Relaxed structures: SnSSe

Sheets with different numbers of (100) layers were taken from layered SnSSe, stacked as in the bulk. Indices refer to the conventional cell of the ordered crystal (C2/m). On the hexagonal axes of the simpler crystal in which S and Se aren't told apart, (100) is of the type {0001}. Each sheet stands free in vacuum, and its atoms and in-plane lattice relaxed.

A sheet of SnSSe (C2/m), 1 layer, relaxed in PBE+D3(BJ) (GPAW):
6
Lattice="6.4647 0 0 0 3.7424 0 0 0 16.246" pbc="T T F"
Se 2.141 0 6.501
S 5.371 1.871 6.662
Sn 6.431 0 8.12
Sn 3.241 1.871 8.126
S 4.301 0 9.583
Se 1.065 1.871 9.745

A sheet of SnSSe (C2/m), 2 layers, relaxed in PBE+D3(BJ) (GPAW):
12
Lattice="6.4724 0 0 0 3.7471 0 0 0 22.1634" pbc="T T F"
Se 2.142 0 6.487
S 5.383 1.874 6.656
Sn 6.442 0 8.116
Sn 3.247 1.874 8.106
S 4.301 0 9.567
Se 1.078 1.874 9.731
Se 5.343 1.874 12.433
S 2.12 0 12.596
Sn 6.452 0 14.048
Sn 3.174 1.874 14.058
S 1.037 1.874 15.507
Se 4.279 0 15.677
